Relaxed structures: LaCoSi3

Superlattices of LaCoSi3 and LaCoGe3 were built with (100) interfaces. Each has n planes of Si and then n of Ge, and n was varied. Each stands free: its atoms and lattice relaxed, so the two kinds of layer share one in-plane lattice. The two pure crystals are given unstrained, in the same structure.

LaCoSi3 (I4mm), relaxed in r2SCAN (VASP):
{"group": "I4mm", "cell": {"a": 4.166, "c": 9.637}, "sites": [["Co", "2a", 0, 0, 0.657], ["La", "2a", 0, 0, 0.9999], ["Si", "2a", 0, 0, 0.4203], ["Si", "4b", 0, 0.5, 0.2564]]}

LaCoSi3 (I4mm), relaxed in PBEsol (VASP):
{"group": "I4mm", "cell": {"a": 4.137, "c": 9.569}, "sites": [["Co", "2a", 0, 0, 0.6568], ["La", "2a", 0, 0, 0.0002], ["Si", "2a", 0, 0, 0.4208], ["Si", "4b", 0, 0.5, 0.2562]]}

La2Co2Si3Ge3 (Pmm2), 1 + 1 superlattice, relaxed in PBEsol (VASP):
{"group": "Pmm2", "cell": {"a": 4.223, "b": 4.224, "c": 9.669}, "sites": [["Co", "1a", 0, 0, 0.3385], ["Co", "1d", 0.5, 0.5, 0.845], ["Ge", "1a", 0, 0, 0.5754], ["Ge", "1b", 0, 0.5, 0.2414], ["Ge", "1b", 0, 0.5, 0.7476], ["La", "1a", 0, 0, 0.0029], ["La", "1d", 0.5, 0.5, 0.5008], ["Si", "1c", 0.5, 0, 0.2428], ["Si", "1c", 0.5, 0, 0.7497], ["Si", "1d", 0.5, 0.5, 0.0757]]}

La2Co2Si3Ge3 (Pmn21), 2 + 2 superlattice, relaxed in PBEsol (VASP):
{"group": "Pmn2_1", "cell": {"a": 4.22, "b": 8.454, "c": 9.669}, "sites": [["Co", "2a", 0, 0.3815, 0.6573], ["Co", "2a", 0, 0.8673, 0.6595], ["Ge", "2a", 0, 0.1256, 0.7524], ["Ge", "2a", 0, 0.1366, 0.2563], ["Ge", "2a", 0, 0.8722, 0.4236], ["La", "2a", 0, 0.3767, 0.9967], ["La", "2a", 0, 0.8707, 0.9992], ["Si", "2a", 0, 0.3797, 0.4252], ["Si", "2a", 0, 0.6102, 0.2534], ["Si", "2a", 0, 0.623, 0.7565]]}

LaCoGe3 (I4mm), relaxed in r2SCAN (VASP):
{"group": "I4mm", "cell": {"a": 4.338, "c": 9.845}, "sites": [["Co", "2a", 0, 0, 0.6607], ["Ge", "2a", 0, 0, 0.4278], ["Ge", "4b", 0, 0.5, 0.2533], ["La", "2a", 0, 0, 0.9951]]}
